Hexagonal Ho10MnIn3 from first principles

The starting structure is that of Y10RuCd3 (P63/mmc), with Y replaced by Ho, Ru replaced by Mn, and Cd replaced by In.

VASP relaxed the atoms and the lattice in PBE, with PBE PAW potentials (Mn_pv, In_d, Ho_3), a 520 eV cutoff, Gaussian smearing of 0.1 eV and 3×3×3 k-points along the computed cell's own vectors. The spins are collinear and spin–orbit coupling is left out, so no moment has an orbital part. An atom's moment is the part within a sphere round it, so the atoms' moments needn't add up to the cell's.

Computing times, on virtual CPUs of a shared Intel Xeon server
Method | k-points | Work | Runs | Total CPU time
PBE (VASP) | 3×3×3 | 1 cell of 28 atoms, relaxed | 4 | 6 h
A total includes any relaxation, mostly from another method's geometry, and further runs for band edges, spin states, other properties or references, whose cells and meshes can differ.

The 4f electrons of Ho are frozen in the core, as in Ho³⁺, so no computed moment includes theirs. By Hund's rules the free ion has 10 μB, from spin and orbit together, and a crystal's field can lower that. The PBE formation energy is against the pure elements, each relaxed by the same method, and has no fitted corrections. In a test on known compounds, such values lay typically 0.05 eV per atom from measured enthalpies, and over 0.18 in one case of ten. It doesn't show whether the crystal is stable against other compounds.

The crystal is hexagonal (P63/mmc). Its 28-atom cell in POSCAR format:
Ho10MnIn3
1.0
9.6298 0 0
-4.8149 8.3396 0
0 0 9.6763
Mn In Ho
2 6 20
Direct
0.6667 0.3333 0.75
0.3333 0.6667 0.25
0.1164 0.2329 0.75
0.7671 0.8836 0.75
0.1164 0.8836 0.75
0.8836 0.7671 0.25
0.2329 0.1164 0.25
0.8836 0.1164 0.25
0 0 0
0 0 0.5
0.7883 0.5766 0.9363
0.4234 0.2117 0.9363
0.7883 0.2117 0.9363
0.2117 0.4234 0.0637
0.5766 0.7883 0.0637
0.2117 0.7883 0.0637
0.2117 0.4234 0.4363
0.5766 0.7883 0.4363
0.2117 0.7883 0.4363
0.7883 0.5766 0.5637
0.4234 0.2117 0.5637
0.7883 0.2117 0.5637
0.4613 0.9226 0.75
0.0774 0.5387 0.75
0.4613 0.5387 0.75
0.5387 0.0774 0.25
0.9226 0.4613 0.25
0.5387 0.4613 0.25

Spin moments in μB, without the 4f electrons of Ho, in the same order of atoms:
PBE: 0.01 0.01 0.00 0.00 0.00 0.00 0.00 0.00 0.00 0.00 0.00 0.00 0.00 0.00 0.00 0.00 0.00 0.00 0.00 0.00 0.00 0.00 0.00 0.00 0.00 0.00 0.00 0.00

Property | Method and value
Net spin moment of the 28-atom cell, without the 4f electrons of Ho | PBE gives 0.00 μB
Formation energy | PBE gives −0.223 eV/atom
Volume | PBE gives 27.75 Å³ per atom

In PBE the state given has no atom with a moment of 0.1 μB or more, and no gap or one of under 0.1 eV. Its spins started with sizes of 4 μB on Mn. The crystal was first relaxed from a start with parallel spins, and one other pattern of signs was then tried at that geometry. That ended with much the same moments as the first. An order that wasn't tried may lie lower. The relaxation kept the symmetry of the atoms and their starting spins. Any distortions of under 0.02 Å were then averaged out.